Relaxed structures: Ta2O5

In Ta2O5, one Ta atom in 8 was replaced by Y or Au. All runs used one cell of 28 atoms, in which the atoms and the lattice relaxed.

Ta2O5 (Cmmm), relaxed in TM (VASP):
{"group": "Cmmm", "cell": {"a": 3.856, "b": 13.07, "c": 3.875}, "sites": [["O", "2b", 0, 0.5, 0], ["O", "4i", 0, 0.1846, 0], ["O", "4j", 0, 0.3491, 0.5], ["Ta", "4i", 0, 0.3541, 0]]}

Y substituting for Ta in Ta2O5 (Cmmm), 1 in 8, spin-polarized, relaxed in r2SCAN (our DFT code):
28
Lattice="0 7.7624 0 -1.7249 3.8812 -6.4967 -7.754 3.8812 0.372" pbc="T T T"
O -2.659 7.762 -5.695
O -2.663 3.881 -5.408
O -6.559 11.644 -5.387
O -6.48 7.762 -5.305
O -4.49 5.825 -4.917
Ta -4.577 7.762 -4.941
O -8.505 9.692 -4.858
O -4.49 9.7 -4.917
Ta -4.582 11.644 -4.93
O -8.505 13.595 -4.858
Ta -8.451 7.762 -4.792
Ta -8.428 11.644 -4.834
O -4.783 3.881 -3.008
O -4.591 7.762 -3.013
O -8.217 11.644 -3.036
O -8.242 7.762 -2.887
O -1.488 2.121 -1.742
O -1.488 5.641 -1.742
Y -1.043 7.762 -1.356
Ta -1.002 3.881 -1.316
Ta -4.879 3.881 -1.102
O -4.956 5.824 -1.101
Ta -4.868 7.762 -1.12
O -4.956 9.701 -1.101
O -2.978 3.881 -0.573
O -6.825 7.762 -0.549
O -3.06 7.762 -0.501
O -6.69 3.881 -0.383

Y substituting for Ta in Ta2O5 (Cmmm), 1 in 8, spin-polarized, relaxed in PBEsol (our DFT code) (doubtful):
28
Lattice="0 7.7613 0 -1.7571 3.8806 -6.498 -7.7574 3.8806 0.3346" pbc="T T T"
O -2.697 7.761 -5.694
O -2.699 3.881 -5.406
O -6.594 11.642 -5.412
O -6.516 7.761 -5.336
Ta -4.612 7.761 -4.963
Ta -4.618 11.642 -4.95
O -4.532 5.824 -4.93
O -8.546 9.69 -4.93
O -4.532 9.699 -4.93
Ta -8.473 11.642 -4.877
O -8.546 13.594 -4.93
Ta -8.487 7.761 -4.821
O -8.285 11.642 -3.084
O -4.638 7.761 -3.034
O -4.82 11.642 -3.026
O -8.292 7.761 -2.937
O -1.466 2.108 -1.71
O -1.466 5.653 -1.71
Y -1.033 7.761 -1.354
Ta -1.001 3.881 -1.322
Ta -4.877 3.881 -1.122
O -4.917 5.823 -1.103
Ta -4.871 7.761 -1.136
O -4.917 9.699 -1.103
O -2.968 3.881 -0.591
O -6.818 7.761 -0.598
O -3.051 7.761 -0.516
O -6.686 3.881 -0.428

Y substituting for Ta in Ta2O5 (Cmmm), 1 in 8, spin-polarized, relaxed in r2SCAN+D3(BJ)-ATM (our DFT code):
28
Lattice="0 7.7516 0 -1.7034 3.8758 -6.4799 -7.7391 3.8758 0.3928" pbc="T T T"
O -2.635 7.752 -5.674
O -2.639 3.876 -5.396
O -6.527 11.627 -5.361
O -6.449 7.752 -5.281
O -4.456 5.816 -4.892
Ta -4.547 7.752 -4.917
O -4.456 9.687 -4.892
Ta -4.553 11.627 -4.908
Ta -8.416 7.752 -4.762
O -8.471 9.679 -4.815
Ta -8.39 11.627 -4.795
O -8.471 13.576 -4.815
O -4.761 3.876 -2.99
O -4.567 7.752 -2.993
O -8.154 11.627 -2.999
O -8.207 7.752 -2.853
O -1.494 2.12 -1.752
O -1.494 5.631 -1.752
Y -1.047 7.752 -1.357
Ta -1.006 3.876 -1.311
Ta -4.874 3.876 -1.086
O -4.962 5.816 -1.091
Ta -4.865 7.752 -1.104
O -4.962 9.688 -1.091
O -2.975 3.876 -0.564
O -6.817 7.752 -0.521
O -3.057 7.752 -0.493
O -6.684 3.876 -0.361

Y substituting for Ta in Ta2O5 (Cmmm), 1 in 8, spin-polarized, relaxed in TM (VASP):
28
Lattice="0 7.7902 0 -1.7066 3.8951 -6.5037 -7.7804 3.8951 0.4014" pbc="T T T"
O -2.643 7.79 -5.692
O -2.646 3.895 -5.411
O -6.552 11.685 -5.369
O -6.476 7.79 -5.295
O -4.466 5.846 -4.912
Ta -4.564 7.79 -4.936
O -8.51 9.727 -4.865
O -4.466 9.735 -4.912
Ta -4.569 11.685 -4.921
O -8.51 13.643 -4.865
Ta -8.452 7.79 -4.76
Ta -8.428 11.685 -4.805
O -4.602 7.79 -2.999
O -8.206 11.685 -3.004
O -4.8 11.685 -2.996
O -8.245 7.79 -2.866
O -1.515 2.127 -1.737
O -1.515 5.663 -1.737
Y -1.055 7.79 -1.358
Ta -1.008 3.895 -1.321
Ta -4.907 3.895 -1.085
O -4.971 5.845 -1.063
Ta -4.892 7.79 -1.103
O -4.971 9.736 -1.063
O -2.99 3.895 -0.565
O -6.848 7.79 -0.53
O -3.071 7.79 -0.49
O -6.723 3.895 -0.373

Au substituting for Ta in Ta2O5 (Cmmm), 1 in 8, relaxed in r2SCAN (our DFT code):
28
Lattice="0 7.6872 0 -1.9994 3.8436 -6.4658 -7.737 3.8436 0.0429" pbc="T T T"
O -2.954 11.531 -5.702
O -6.832 7.687 -5.616
O -2.966 7.687 -5.568
O -6.839 11.531 -5.568
O -8.781 9.607 -5.153
Ta -4.954 11.531 -5.157
O -8.781 13.455 -5.153
O -4.887 5.764 -5.142
Ta -8.695 7.687 -5.093
Ta -4.879 7.687 -5.129
O -4.887 9.61 -5.142
Ta -8.783 11.531 -4.985
O -4.763 3.844 -3.251
O -8.714 7.687 -3.207
O -4.987 7.687 -3.224
O -1.009 7.687 -3.188
Ta -4.812 3.844 -1.379
O -0.974 1.956 -1.264
Ta -0.965 3.844 -1.335
O -0.974 5.731 -1.264
O -4.818 5.767 -1.27
Ta -4.91 7.687 -1.35
O -4.818 9.608 -1.27
Au -0.972 7.687 -1.22
O -6.74 3.844 -0.857
O -2.906 3.844 -0.822
O -6.771 7.687 -0.781
O -2.938 7.687 -0.834

Au substituting for Ta in Ta2O5 (Cmmm), 1 in 8, relaxed in PBEsol (our DFT code):
28
Lattice="0 7.6885 0 -2.0002 3.8443 -6.4548 -7.7361 3.8443 0.0416" pbc="T T T"
O -2.955 11.533 -5.697
O -6.834 7.689 -5.607
O -2.969 7.689 -5.563
O -6.837 11.533 -5.562
Ta -4.951 11.533 -5.152
O -4.886 5.765 -5.124
Ta -8.699 7.689 -5.088
Ta -4.882 7.689 -5.125
O -8.783 9.609 -5.149
O -4.886 9.612 -5.124
O -8.783 13.457 -5.149
Ta -8.782 11.533 -4.988
O -4.76 3.844 -3.245
O -8.719 7.689 -3.202
O -4.991 7.689 -3.217
O -1.009 7.689 -3.187
Ta -4.814 3.844 -1.372
O -0.973 1.956 -1.267
Ta -0.967 3.844 -1.326
O -0.973 5.733 -1.267
O -4.813 5.768 -1.262
Ta -4.908 7.689 -1.343
O -4.813 9.609 -1.262
Au -0.971 7.689 -1.224
O -6.74 3.844 -0.859
O -2.906 3.844 -0.818
O -6.77 7.689 -0.775
O -2.935 7.689 -0.833

Au substituting for Ta in Ta2O5 (Cmmm), 1 in 8, relaxed in r2SCAN+D3(BJ)-ATM (our DFT code):
28
Lattice="0 7.6805 0 -1.9975 3.8403 -6.4579 -7.7264 3.8403 0.0419" pbc="T T T"
O -2.95 11.521 -5.694
O -6.824 7.681 -5.61
O -2.963 7.681 -5.561
O -6.831 11.521 -5.561
Ta -4.946 11.521 -5.151
O -4.881 5.759 -5.137
Ta -8.686 7.681 -5.088
Ta -4.875 7.681 -5.122
O -8.771 9.599 -5.148
O -4.881 9.602 -5.137
O -8.771 13.443 -5.148
Ta -8.771 11.521 -4.98
O -4.751 3.84 -3.249
O -8.703 7.681 -3.203
O -4.986 7.681 -3.22
O -1.007 7.681 -3.183
Ta -4.806 3.84 -1.378
O -0.973 1.954 -1.263
Ta -0.963 3.84 -1.332
O -0.973 5.726 -1.263
O -4.811 5.762 -1.268
Ta -4.903 7.681 -1.348
O -4.811 9.599 -1.268
Au -0.97 7.681 -1.219
O -6.731 3.84 -0.86
O -2.902 3.84 -0.821
O -6.762 7.681 -0.779
O -2.934 7.681 -0.836

Au substituting for Ta in Ta2O5 (Cmmm), 1 in 8, relaxed in TM (VASP):
28
Lattice="0 7.721 0 -2.0144 3.8605 -6.4857 -7.7785 3.8605 0.038" pbc="T T T"
O -2.975 11.581 -5.711
O -6.871 7.721 -5.631
O -2.989 7.721 -5.583
O -6.883 11.581 -5.581
O -4.923 5.79 -5.165
O -8.838 9.65 -5.194
O -4.923 9.652 -5.165
Ta -4.99 11.581 -5.184
O -8.838 13.513 -5.194
Ta -8.741 7.721 -5.122
Ta -4.907 7.721 -5.149
Ta -8.837 11.581 -5.008
O -4.775 3.86 -3.266
O -8.761 7.721 -3.226
O -5.019 7.721 -3.234
O -1.018 7.721 -3.201
Ta -4.833 3.86 -1.389
Ta -4.943 7.721 -1.354
O -0.98 1.966 -1.257
Ta -0.971 3.86 -1.342
O -4.839 5.793 -1.251
O -0.98 5.755 -1.257
O -4.839 9.649 -1.251
Au -0.976 7.721 -1.22
O -6.771 3.86 -0.868
O -2.921 3.861 -0.833
O -6.809 7.721 -0.794
O -2.954 7.721 -0.837
